Relaxed structures: Hf2Zr2CN3

Films of Hf2Zr2CN3 with (11-20) faces were cut to different thicknesses. Each has the bulk's composition, and bare surfaces. Indices refer to the conventional cell of the ordered crystal (P-3m1). The in-plane lattice was held at the bulk's, and all atoms relaxed.

The (11-20) surface of Hf2Zr2CN3 (P-3m1), 4.7 Å film, relaxed in PBEsol (VASP):
24
Lattice="10.8772 0 0 0 5.4842 0 0 0 16.1663" pbc="T T F"
C 5.439 2.742 6.535
Hf 6.783 1.131 6.569
Zr 1.399 1.244 6.592
N 0 2.742 6.642
N 8.157 2.668 6.632
N 2.721 2.816 6.632
Zr 9.479 4.241 6.592
Hf 4.095 4.354 6.569
N 0 0 8.083
C 5.439 0 8.083
N 2.722 0.068 8.083
Zr 9.499 1.718 8.083
Hf 4.115 1.803 8.083
Hf 6.762 3.681 8.083
Zr 1.379 3.766 8.083
N 8.155 5.416 8.083
N 0 2.742 9.524
N 8.157 2.668 9.534
N 2.721 2.816 9.534
Hf 6.783 1.131 9.598
Zr 1.399 1.244 9.574
C 5.439 2.742 9.631
Zr 9.479 4.241 9.574
Hf 4.095 4.354 9.598

The (11-20) surface of Hf2Zr2CN3 (P-3m1), 6.3 Å film, relaxed in PBEsol (VASP):
32
Lattice="10.8772 0 0 0 5.4842 0 0 0 17.7494" pbc="T T F"
Hf 6.803 1.127 6.563
Zr 1.382 1.215 6.574
C 5.439 2.742 6.607
Zr 9.495 4.269 6.574
Hf 4.074 4.357 6.563
N 0 2.742 6.703
N 8.157 2.698 6.725
N 2.72 2.786 6.725
N 0 0 7.927
N 2.708 0.036 7.94
N 8.169 5.448 7.94
C 5.439 0 7.967
Zr 9.506 1.746 8.114
Hf 4.125 1.786 8.076
Zr 1.372 3.738 8.114
Hf 6.752 3.698 8.076
Zr 1.372 0.996 9.636
Zr 9.506 4.488 9.636
Hf 6.752 0.956 9.673
Hf 4.125 4.528 9.673
N 0 2.742 9.822
C 5.439 2.742 9.782
N 8.169 2.706 9.809
N 2.708 2.778 9.809
N 0 0 11.046
N 2.72 0.044 11.024
N 8.157 5.441 11.024
C 5.439 0 11.143
Zr 9.495 1.527 11.175
Hf 4.074 1.615 11.186
Hf 6.803 3.869 11.186
Zr 1.382 3.957 11.175

The (11-20) surface of Hf2Zr2CN3 (P-3m1), 7.9 Å film, relaxed in PBEsol (VASP):
40
Lattice="10.8772 0 0 0 5.4842 0 0 0 19.3326" pbc="T T F"
Hf 6.809 1.129 6.555
Zr 1.382 1.197 6.583
C 5.439 2.742 6.558
Zr 9.495 4.287 6.583
Hf 4.069 4.355 6.555
N 0 2.742 6.677
N 8.16 2.707 6.687
N 2.717 2.778 6.687
N 0 0 7.986
N 2.719 0.02 8.007
C 5.439 0 7.996
N 8.159 5.464 8.007
Hf 4.12 1.804 8.068
Zr 9.509 1.769 8.098
Zr 1.368 3.715 8.098
Hf 6.757 3.68 8.068
Hf 6.76 0.938 9.666
Zr 1.39 0.974 9.666
N 0 2.742 9.666
C 5.439 2.742 9.666
N 8.16 2.712 9.666
N 2.717 2.772 9.666
Hf 4.117 4.546 9.666
Zr 9.487 4.511 9.666
Zr 9.509 1.769 11.235
Zr 1.368 3.715 11.235
N 0 0 11.346
N 2.719 0.02 11.325
C 5.439 0 11.337
Hf 4.12 1.804 11.264
Hf 6.757 3.68 11.264
N 8.159 5.464 11.325
N 8.16 2.707 12.646
N 2.717 2.778 12.646
Zr 1.382 1.197 12.75
N 0 2.742 12.655
Zr 9.495 4.287 12.75
Hf 6.809 1.129 12.777
C 5.439 2.742 12.774
Hf 4.069 4.355 12.777
